Relaxed structures from a DFT study of interstitial Ta in ZrO2 (P21/c)

They can include metastable forms and reference structures, such as a clean host or a free molecule. Learned potentials proposed many of the starting structures, and made any amorphous part.

A periodic cell (O48TaZr24, charge +4, net moment 1 μB), relaxed in DD-RSH-CAM:
73
Lattice="6.0144 -5.2253 -5.2696 6.0144 5.2253 -5.2696 3.4302 0 10.5104" pbc="T T T"
O 8.553 0.928 -7.203
Zr 10.163 -0.261 -6.838
O 9.074 -1.738 -6.072
O 10.792 1.166 -5.329
O 11.468 -1.273 -5.233
O 6.158 3.838 -5.202
O 6.447 -1.543 -4.779
O 8.063 1.727 -4.559
O 8.156 -3.531 -4.442
Zr 10.088 -2.425 -4.344
Zr 9.712 2.832 -4.124
Zr 6.823 0.389 -3.815
Zr 12.061 0.172 -3.69
O 8.628 -0.978 -3.466
Ta 7.408 -2.41 -2.986
O 5.525 -3.704 -2.84
O 10.478 1.347 -2.755
O 5.336 1.402 -2.826
O 10.938 -1.319 -2.587
O 5.76 3.953 -2.57
O 5.863 -1.248 -2.418
O 7.716 -4.156 -1.998
O 7.727 0.957 -1.978
O 2.51 0.916 -1.861
O 12.821 0.904 -1.88
Zr 14.51 -0.253 -1.588
Zr 9.41 -0.149 -1.555
Zr 4.151 -0.207 -1.547
Zr 6.55 2.419 -1.188
O 8.115 -1.792 -1.101
Zr 6.225 -2.837 -0.755
O 3.011 -1.711 -0.803
O 8.188 3.577 -0.837
O 4.95 1.273 -0.205
O 10.072 1.287 -0.183
O 10.415 -1.272 0.063
O 5.257 -1.278 0.178
O 7.245 1.72 0.681
O 12.371 1.695 0.696
O 7.238 -3.532 0.817
Zr 8.947 2.852 1.039
Zr 8.981 -2.444 1.073
Zr 0.807 0.025 1.438
Zr 6.052 0.233 1.458
Zr 11.164 0.221 1.461
O 7.752 -0.899 1.684
O 2.531 -0.921 1.84
O 12.861 -0.911 1.793
O 7.741 4.303 1.82
O 9.645 -3.873 2.433
O 9.629 1.345 2.421
O 4.494 1.376 2.426
O 4.893 -1.316 2.743
O 10.078 3.889 2.698
O 10.048 -1.346 2.77
O 6.789 0.921 3.299
Zr 8.444 -0.159 3.558
Zr 3.373 -0.19 3.69
Zr 10.742 -2.856 4.092
Zr 5.603 -2.814 4.096
Zr 5.582 2.398 4.099
Zr 10.761 2.39 4.055
O 7.424 -1.708 4.422
O 7.257 3.511 4.431
O 9.199 1.143 5.033
O 9.271 -4.052 5.058
O 4.012 1.286 5.08
O 4.511 -1.259 5.347
O 6.337 1.678 5.959
Zr 7.954 -2.402 6.292
Zr 7.974 2.823 6.291
Zr 5.157 0.2 6.738
O 6.905 -0.892 7.094

A periodic cell (O48TaZr24, charge +3), relaxed in DD-RSH-CAM:
73
Lattice="6.0144 -5.2253 -5.2696 6.0144 5.2253 -5.2696 3.4302 0 10.5104" pbc="T T T"
O 8.477 0.874 -7.056
Zr 10.267 -0.202 -6.778
Zr 7.44 -2.835 -6.431
Zr 7.079 2.372 -6.188
O 9.119 -1.735 -6.104
O 10.917 1.301 -5.367
O 6.376 -1.181 -5.257
O 11.41 -1.224 -5.156
O 6.183 3.984 -5.172
O 8.104 -3.456 -4.5
O 8.076 1.813 -4.471
Zr 9.824 -2.357 -4.175
Zr 9.866 2.836 -4.165
Zr 12.083 0.215 -3.751
Zr 6.942 0.263 -3.717
O 8.652 -0.835 -3.46
O 10.541 1.378 -2.782
O 5.021 -3.689 -2.693
O 5.364 1.431 -2.735
O 5.85 -1.25 -2.564
O 10.962 -1.312 -2.541
O 5.772 3.979 -2.54
O 7.56 -4.303 -1.914
O 2.583 0.889 -1.872
O 7.687 0.941 -1.857
O 12.831 0.899 -1.814
Zr 9.367 -0.208 -1.567
Zr 14.496 -0.165 -1.575
Zr 4.37 -0.007 -1.54
Zr 6.456 -2.764 -1.1
Zr 6.527 2.483 -1.118
O 3.161 -1.736 -0.914
O 8.173 -1.713 -0.826
O 8.22 3.561 -0.832
O 10.085 1.269 -0.166
O 4.967 1.347 -0.126
O 10.478 -1.29 0.057
O 5.358 -1.213 0.097
O 7.223 -3.502 0.764
O 7.27 1.771 0.759
O 12.278 1.796 0.843
Zr 8.988 2.822 1.034
Zr 8.919 -2.425 1.05
Zr 11.073 0.065 1.47
Zr 0.952 0.218 1.506
Zr 6.077 0.265 1.498
O 2.614 -0.844 1.747
O 7.758 -0.882 1.787
O 12.862 -0.831 1.8
O 7.881 4.362 1.843
O 9.671 -3.921 2.473
O 9.594 1.308 2.495
O 4.481 1.37 2.472
O 10.412 3.748 2.63
O 10.08 -1.373 2.667
O 4.903 -1.321 2.714
O 6.79 0.889 3.392
Zr 8.502 -0.202 3.648
Zr 3.362 -0.159 3.683
Zr 5.578 -2.78 4.095
Zr 5.62 2.414 4.107
O 7.371 -1.758 4.4
O 7.342 3.51 4.428
O 9.26 -3.926 5.106
O 4.032 1.281 5.088
O 9.066 1.234 5.191
O 4.527 -1.244 5.299
O 6.324 1.792 6.035
Zr 8.36 -2.315 6.122
Zr 8.005 2.891 6.36
Zr 5.175 0.258 6.71
O 6.966 -0.816 6.983
Ta 6.44 -2.585 7.853

A periodic cell (O48TaZr24, charge +2, net moment 1 μB), relaxed in DD-RSH-CAM:
73
Lattice="6.0144 -5.2253 -5.2696 6.0144 5.2253 -5.2696 3.4302 0 10.5104" pbc="T T T"
O 8.57 0.976 -7.124
Zr 10.246 -0.164 -6.78
Zr 7.367 -2.771 -6.359
Zr 7.361 2.417 -6.349
O 9.044 -1.623 -6.007
O 10.991 1.353 -5.387
O 6.261 -1.251 -5.174
O 11.419 -1.171 -5.124
O 6.202 3.95 -5.107
O 8.185 1.664 -4.526
O 8.098 -3.392 -4.402
Zr 9.884 -2.227 -4.157
Zr 9.889 2.691 -4.121
Zr 6.998 0.223 -3.789
Zr 12.183 0.232 -3.729
Zr 6.806 -5.042 -3.649
O 8.695 -0.825 -3.39
O 5.468 1.356 -2.828
O 5.315 -3.87 -2.728
O 10.591 1.253 -2.738
O 5.966 -1.426 -2.588
O 10.965 -1.463 -2.469
O 5.779 3.891 -2.468
O 12.918 0.91 -1.858
O 7.695 -4.358 -1.839
Zr 4.464 -0.208 -1.809
O 7.724 0.927 -1.85
O 2.622 0.855 -1.598
Zr 9.41 -0.206 -1.498
Zr 14.599 -0.207 -1.518
Zr 6.574 -2.871 -1.134
Zr 6.54 2.417 -1.114
O 8.214 3.533 -0.757
O 8.203 -1.684 -0.75
O 3.001 -1.59 -0.687
O 4.882 1.423 -0.225
O 10.106 1.286 -0.124
O 10.541 -1.258 0.153
O 5.198 -1.084 0.162
Ta 3.267 0.194 0.387
O 7.309 -3.507 0.782
O 7.26 1.722 0.767
O 12.447 1.7 0.755
Zr 9.007 -2.383 1.113
Zr 8.992 2.827 1.11
Zr 6.161 0.226 1.539
Zr 11.236 0.251 1.534
O 2.543 -1.05 1.885
O 7.787 -0.906 1.864
O 12.922 -0.884 1.873
O 7.811 4.304 1.888
O 4.257 1.077 2.154
O 9.754 -3.88 2.501
O 9.648 1.354 2.495
O 4.93 -1.416 2.795
O 10.095 -1.322 2.761
O 10.14 3.902 2.766
O 6.731 0.916 3.417
Zr 8.549 -0.204 3.742
Zr 3.418 -0.26 3.768
Zr 5.678 -2.856 4.164
Zr 5.702 2.457 4.275
O 7.363 -1.706 4.455
O 7.348 3.546 4.534
O 9.245 -3.93 5.125
O 4.112 1.272 5.085
O 9.242 1.288 5.101
O 4.526 -1.256 5.421
O 6.406 1.724 6.147
Zr 8.15 -2.433 6.298
Zr 8.116 2.86 6.393
Zr 5.21 0.178 6.792
O 6.935 -0.921 7.034

A periodic cell (O48TaZr24, charge +1), relaxed in DD-RSH-CAM:
73
Lattice="6.0144 -5.2253 -5.2696 6.0144 5.2253 -5.2696 3.4302 0 10.5104" pbc="T T T"
O 8.601 0.982 -7.202
Zr 10.256 -0.192 -6.831
Zr 7.438 -2.829 -6.444
Zr 7.358 2.405 -6.427
O 9.073 -1.64 -6.031
O 10.916 1.247 -5.377
O 11.434 -1.272 -5.17
O 6.157 3.942 -5.217
O 6.205 -1.217 -5.081
O 8.149 1.681 -4.58
Zr 9.957 -2.445 -4.24
Zr 9.825 2.817 -4.171
Zr 6.875 0.353 -3.781
Zr 12.082 0.208 -3.748
Ta 7.044 -2.593 -3.624
O 8.506 -1.067 -3.45
O 5.455 -3.818 -2.762
O 10.52 1.327 -2.791
O 5.363 1.392 -2.809
O 5.775 -1.273 -2.49
O 10.909 -1.331 -2.542
O 5.782 3.895 -2.531
O 7.829 -4.067 -2.101
O 2.608 1.003 -1.999
O 7.748 0.983 -1.956
O 12.881 0.966 -1.918
Zr 14.535 -0.208 -1.575
Zr 4.202 -0.195 -1.546
Zr 9.374 -0.231 -1.539
Zr 6.536 2.414 -1.142
Zr 6.431 -2.802 -0.992
O 2.99 -1.62 -0.74
O 8.127 -1.606 -0.723
O 8.139 3.652 -0.735
O 5.013 1.283 -0.192
O 10.044 1.264 -0.192
O 10.5 -1.277 0.091
O 5.336 -1.273 0.154
O 2.399 1.437 0.573
O 7.325 -3.618 0.719
O 12.373 1.625 0.66
O 7.314 1.675 0.703
Zr 8.967 -2.386 1.076
Zr 8.961 2.851 1.076
Zr 0.933 0.016 1.508
Zr 6.112 0.216 1.495
Zr 11.184 0.208 1.482
O 12.879 -0.929 1.845
O 7.745 -0.959 1.873
O 7.727 4.263 1.912
O 2.576 -1.067 1.958
O 9.641 -3.891 2.487
O 4.579 1.329 2.451
O 9.667 1.346 2.454
O 10.089 -1.329 2.726
O 10.077 3.908 2.718
O 4.927 -1.325 2.753
O 6.892 0.958 3.337
Zr 3.382 -0.192 3.699
Zr 8.522 -0.219 3.71
Zr 5.583 -2.841 4.099
Zr 5.639 2.393 4.107
O 7.257 -1.647 4.459
O 7.261 3.59 4.476
O 4.068 1.292 5.088
O 9.227 1.307 5.069
O 9.401 -3.81 5.256
O 4.488 -1.273 5.361
O 6.407 1.672 5.939
Zr 7.903 -2.341 6.306
Zr 8.035 2.846 6.307
Zr 5.16 0.241 6.739
O 6.792 -0.907 7.156

A periodic cell (O48TaZr24, charge +3, net moment 2 μB), relaxed in DD-RSH-CAM:
73
Lattice="6.0144 -5.2253 -5.2696 6.0144 5.2253 -5.2696 3.4302 0 10.5104" pbc="T T T"
O 8.57 0.983 -7.116
Zr 10.23 -0.17 -6.778
Zr 7.36 -2.761 -6.364
Zr 7.363 2.429 -6.354
O 9.032 -1.614 -5.987
O 10.989 1.355 -5.382
O 6.266 -1.259 -5.169
O 11.418 -1.179 -5.125
O 6.197 3.953 -5.106
O 8.189 1.692 -4.507
O 8.131 -3.435 -4.4
Zr 9.9 -2.212 -4.143
Zr 9.914 2.656 -4.12
Zr 7.014 0.224 -3.8
Zr 6.754 -5.051 -3.657
Zr 12.195 0.222 -3.723
O 8.691 -0.836 -3.383
O 5.458 1.336 -2.84
O 5.311 -3.876 -2.729
O 10.589 1.242 -2.741
O 5.949 -1.421 -2.585
O 10.971 -1.457 -2.467
O 5.78 3.884 -2.476
Zr 4.476 -0.215 -1.865
O 7.715 0.921 -1.853
O 12.919 0.91 -1.858
O 7.684 -4.365 -1.845
O 2.623 0.854 -1.585
Zr 9.408 -0.208 -1.488
Zr 14.594 -0.211 -1.52
Zr 6.59 -2.883 -1.128
Zr 6.551 2.419 -1.116
O 8.219 3.531 -0.775
O 8.198 -1.684 -0.745
O 2.997 -1.555 -0.673
O 4.864 1.412 -0.258
O 10.104 1.285 -0.124
O 10.539 -1.26 0.154
O 5.177 -1.066 0.184
Ta 3.275 0.214 0.392
O 7.307 -3.509 0.779
O 7.25 1.731 0.763
O 12.446 1.697 0.754
Zr 9.008 -2.384 1.116
Zr 8.997 2.821 1.109
Zr 11.232 0.25 1.536
Zr 6.188 0.227 1.55
O 2.568 -0.972 1.854
O 7.795 -0.909 1.872
O 12.92 -0.889 1.88
O 7.819 4.302 1.886
O 4.278 1.082 2.142
O 9.757 -3.876 2.507
O 9.65 1.356 2.496
O 4.908 -1.429 2.791
O 10.099 -1.32 2.764
O 10.14 3.904 2.765
O 6.738 0.914 3.422
Zr 8.554 -0.2 3.75
Zr 3.422 -0.251 3.773
Zr 5.675 -2.856 4.165
Zr 5.701 2.454 4.275
O 7.362 -1.705 4.461
O 7.346 3.541 4.535
O 9.253 -3.931 5.136
O 4.106 1.274 5.088
O 9.261 1.29 5.1
O 4.523 -1.256 5.42
O 6.404 1.715 6.147
Zr 8.14 -2.439 6.289
Zr 8.104 2.852 6.385
Zr 5.189 0.181 6.786
O 6.927 -0.921 7.043

A periodic cell (O48TaZr24, charge +3, net moment 2 μB), relaxed in HSE06:
73
Lattice="6.0144 -5.2253 -5.2696 6.0144 5.2253 -5.2696 3.4302 0 10.5104" pbc="T T T"
O 8.555 0.962 -7.088
Zr 10.234 -0.172 -6.777
Zr 7.358 -2.762 -6.368
Zr 7.356 2.432 -6.35
O 9.045 -1.646 -6.011
O 10.975 1.349 -5.374
O 6.281 -1.257 -5.179
O 11.436 -1.178 -5.139
O 6.212 3.954 -5.118
O 8.167 1.723 -4.48
O 8.128 -3.438 -4.389
Zr 9.914 -2.218 -4.148
Zr 9.913 2.662 -4.116
Zr 7.01 0.226 -3.798
Zr 6.746 -5.053 -3.654
Zr 12.187 0.221 -3.718
O 8.712 -0.815 -3.412
O 5.457 1.344 -2.834
O 5.298 -3.869 -2.72
O 10.575 1.246 -2.726
O 5.961 -1.422 -2.593
O 10.993 -1.455 -2.479
O 5.783 3.879 -2.482
Zr 4.483 -0.216 -1.866
O 7.67 -4.379 -1.823
O 7.697 0.888 -1.823
O 12.902 0.886 -1.829
O 2.618 0.841 -1.574
Zr 9.415 -0.208 -1.49
Zr 14.602 -0.208 -1.525
Zr 6.582 -2.881 -1.12
Zr 6.549 2.42 -1.116
O 8.217 -1.71 -0.773
O 8.237 3.507 -0.792
O 3.005 -1.562 -0.687
O 4.856 1.414 -0.248
O 10.089 1.285 -0.113
O 10.555 -1.256 0.143
O 5.184 -1.066 0.17
Ta 3.27 0.208 0.398
O 7.283 -3.479 0.809
O 12.428 1.727 0.783
O 7.234 1.759 0.792
Zr 9.014 -2.386 1.111
Zr 9.003 2.82 1.108
Zr 6.181 0.228 1.55
Zr 11.227 0.249 1.538
O 7.81 -0.886 1.842
O 2.553 -0.984 1.861
O 12.939 -0.861 1.851
O 7.837 4.33 1.859
O 4.266 1.09 2.158
O 9.741 -3.876 2.514
O 9.634 1.358 2.509
O 4.927 -1.424 2.778
O 10.115 -1.32 2.752
O 10.159 3.903 2.753
O 6.721 0.885 3.447
Zr 8.555 -0.198 3.745
Zr 3.425 -0.253 3.772
Zr 5.671 -2.853 4.167
Zr 5.698 2.455 4.272
O 7.379 -1.729 4.432
O 7.366 3.514 4.504
O 9.242 -3.935 5.145
O 4.09 1.273 5.098
O 9.241 1.287 5.112
O 4.542 -1.255 5.407
O 6.385 1.741 6.169
Zr 8.142 -2.437 6.286
Zr 8.108 2.847 6.381
Zr 5.187 0.182 6.784
O 6.941 -0.898 7.018

A periodic cell (O48TaZr24, charge +4, atomic moments summing to 0.8 μB), relaxed in r2SCAN:
73
Lattice="6.0144 -5.2253 -5.2696 6.0144 5.2253 -5.2696 3.4302 0 10.5104" pbc="T T T"
O 8.539 0.959 -7.057
Zr 10.371 -0.373 -6.737
Zr 7.46 -2.829 -6.425
Zr 7.087 2.417 -6.197
O 9.151 -1.763 -6.035
O 10.721 1.522 -5.726
O 6.421 -1.164 -5.24
O 11.455 -1.158 -5.096
O 6.227 3.955 -5.079
O 8.122 -3.461 -4.425
O 8.084 1.762 -4.431
Zr 9.86 -2.39 -4.091
Zr 9.879 2.847 -4.124
Zr 6.99 0.246 -3.693
Zr 12.158 0.168 -3.618
O 8.66 -0.883 -3.39
O 5.297 -3.957 -2.836
O 10.536 1.342 -2.782
O 5.379 1.307 -2.69
O 5.687 -1.491 -2.484
O 11.012 -1.35 -2.481
O 5.862 3.84 -2.474
Ta 3.731 -2.809 -2.299
O 7.664 -4.382 -1.808
O 2.591 0.88 -1.807
O 7.705 0.857 -1.774
O 12.831 0.857 -1.688
Zr 9.459 -0.214 -1.503
Zr 14.565 -0.231 -1.504
Zr 4.349 -0.029 -1.444
Zr 6.631 -2.815 -1.066
Zr 6.603 2.409 -1.053
O 3.004 -1.691 -0.831
O 8.28 -1.74 -0.787
O 8.294 3.495 -0.776
O 10.161 1.272 -0.086
O 4.979 1.374 -0.051
O 10.571 -1.286 0.122
O 5.363 -1.192 0.139
O 7.151 -3.464 0.851
O 7.305 1.76 0.854
Zr 8.999 -2.419 1.13
O 12.473 1.814 1.064
Zr 9.025 2.823 1.131
Zr 0.993 0.203 1.544
Zr 6.092 0.243 1.549
Zr 11.193 0.15 1.51
O 2.675 -0.878 1.818
O 7.823 -0.862 1.79
O 12.913 -0.909 1.895
O 7.844 4.357 1.872
O 9.671 -3.908 2.51
O 4.492 1.338 2.553
O 9.655 1.325 2.562
O 10.16 -1.353 2.701
O 4.988 -1.353 2.771
O 10.139 3.844 2.792
O 6.826 0.871 3.456
Zr 8.56 -0.173 3.654
Zr 3.436 -0.201 3.765
Zr 5.614 -2.787 4.159
Zr 5.641 2.374 4.19
O 7.387 -1.731 4.371
O 7.384 3.457 4.496
O 9.329 -3.967 5.071
O 4.045 1.255 5.177
O 9.116 1.254 5.215
O 4.6 -1.282 5.401
Zr 8.389 -2.382 5.991
O 6.38 1.684 6.113
Zr 8.054 2.808 6.425
Zr 5.196 0.187 6.813
O 6.899 -1.049 7.201

A periodic cell (O48TaZr24, charge +2, atomic moments summing to 0.8 μB), relaxed in r2SCAN:
73
Lattice="6.0144 -5.2253 -5.2696 6.0144 5.2253 -5.2696 3.4302 0 10.5104" pbc="T T T"
O 8.514 0.769 -7.006
Zr 10.329 -0.371 -6.791
Zr 7.422 -2.832 -6.422
Zr 7.225 2.418 -6.27
O 9.161 -1.824 -6.064
O 10.688 1.511 -5.705
O 6.421 -1.19 -5.238
O 11.438 -1.165 -5.126
O 6.221 3.948 -5.107
O 8.126 -3.493 -4.434
O 8.099 1.766 -4.42
Zr 9.85 -2.407 -4.125
Zr 9.869 2.865 -4.124
Zr 6.978 0.24 -3.74
Zr 12.135 0.166 -3.648
O 8.66 -0.89 -3.42
O 5.31 -4.014 -2.836
O 10.526 1.338 -2.787
O 5.378 1.291 -2.727
O 5.673 -1.495 -2.509
O 11.001 -1.36 -2.501
O 5.867 3.798 -2.507
Ta 3.684 -2.804 -2.239
O 2.575 0.913 -1.852
O 7.666 -4.383 -1.81
O 7.696 0.843 -1.79
O 12.82 0.847 -1.723
Zr 9.447 -0.223 -1.52
Zr 14.564 -0.242 -1.514
Zr 4.314 -0.075 -1.476
Zr 6.579 -2.834 -1.098
Zr 6.579 2.39 -1.081
O 8.255 -1.752 -0.818
O 8.278 3.48 -0.791
O 2.97 -1.566 -0.741
O 4.98 1.347 -0.069
O 10.151 1.267 -0.108
O 10.558 -1.288 0.107
O 5.391 -1.21 0.132
O 7.138 -3.472 0.828
O 7.295 1.755 0.839
O 12.485 1.777 1.015
Zr 8.983 -2.414 1.107
Zr 9.021 2.82 1.12
Zr 0.951 0.188 1.531
Zr 6.096 0.233 1.534
Zr 11.219 0.159 1.512
O 7.826 -0.862 1.773
O 12.929 -0.943 1.832
O 7.812 4.349 1.842
O 2.659 -0.887 1.854
O 9.639 -3.899 2.492
O 4.493 1.328 2.536
O 9.657 1.325 2.511
O 10.15 -1.366 2.687
O 4.993 -1.357 2.766
O 10.091 3.884 2.762
O 6.834 0.864 3.44
Zr 8.589 -0.178 3.668
Zr 3.42 -0.213 3.756
Zr 5.635 -2.796 4.159
Zr 5.641 2.363 4.171
O 7.395 -1.734 4.357
O 7.368 3.451 4.457
O 9.316 -3.983 5.068
O 9.145 1.243 5.175
O 4.037 1.255 5.16
O 4.587 -1.285 5.386
Zr 8.338 -2.402 6.068
O 6.389 1.673 6.069
Zr 8.098 2.781 6.375
Zr 5.192 0.194 6.802
O 6.871 -1.019 7.172

A periodic cell (O48TaZr24, charge +2, atomic moments summing to 0.8 μB), relaxed in r2SCAN:
73
Lattice="6.0144 -5.2253 -5.2696 6.0144 5.2253 -5.2696 3.4302 0 10.5104" pbc="T T T"
O 8.522 0.889 -7.129
Zr 10.204 -0.241 -6.808
Zr 7.332 2.407 -6.424
O 9.083 -1.767 -6.129
O 10.76 1.19 -5.312
O 11.467 -1.243 -5.213
O 6.187 3.879 -5.211
O 6.494 -1.511 -4.843
O 8.197 -3.659 -4.538
O 8.021 1.824 -4.484
Zr 9.957 -2.418 -4.279
Zr 9.76 2.832 -4.127
Zr 6.853 0.371 -3.757
Zr 12.023 0.179 -3.706
O 8.668 -0.769 -3.543
Ta 7.483 -2.421 -3.04
O 5.495 -3.731 -2.77
O 5.3 1.428 -2.772
O 10.462 1.365 -2.725
O 5.79 3.934 -2.553
O 10.955 -1.325 -2.549
O 5.858 -1.211 -2.443
O 7.727 -4.207 -1.941
O 2.495 0.887 -1.864
O 7.683 0.943 -1.87
O 12.786 0.862 -1.811
Zr 9.393 -0.16 -1.55
Zr 14.515 -0.233 -1.573
Zr 4.202 -0.188 -1.54
O 8.127 -1.778 -1.053
Zr 6.499 2.444 -1.143
Zr 6.26 -2.823 -0.836
O 3.041 -1.732 -0.844
O 8.209 3.552 -0.837
O 4.946 1.277 -0.172
O 10.054 1.288 -0.145
O 10.461 -1.267 0.07
O 5.281 -1.243 0.163
O 7.23 1.774 0.775
O 12.357 1.753 0.78
O 7.202 -3.492 0.874
Zr 8.963 -2.429 1.072
Zr 8.956 2.862 1.06
Zr 0.839 0.075 1.466
Zr 6.048 0.242 1.476
Zr 11.165 0.224 1.482
O 7.792 -0.848 1.685
O 2.577 -0.913 1.842
O 12.916 -0.843 1.752
O 7.763 4.361 1.791
O 9.605 -3.868 2.465
O 4.506 1.341 2.469
O 9.611 1.36 2.463
O 4.958 -1.327 2.739
O 10.087 -1.338 2.749
O 10.104 3.898 2.695
O 6.786 0.876 3.39
Zr 8.477 -0.166 3.611
Zr 3.391 -0.194 3.699
Zr 10.743 -2.865 4.085
Zr 5.614 -2.811 4.125
Zr 5.576 2.406 4.111
O 7.459 -1.753 4.404
O 7.302 3.471 4.392
O 9.206 -4.015 5.099
O 9.174 1.165 5.088
O 3.996 1.285 5.114
O 4.546 -1.255 5.341
O 6.32 1.746 6.022
Zr 8.018 -2.391 6.33
Zr 8.019 2.836 6.313
Zr 5.164 0.213 6.745
O 6.932 -0.842 7.041
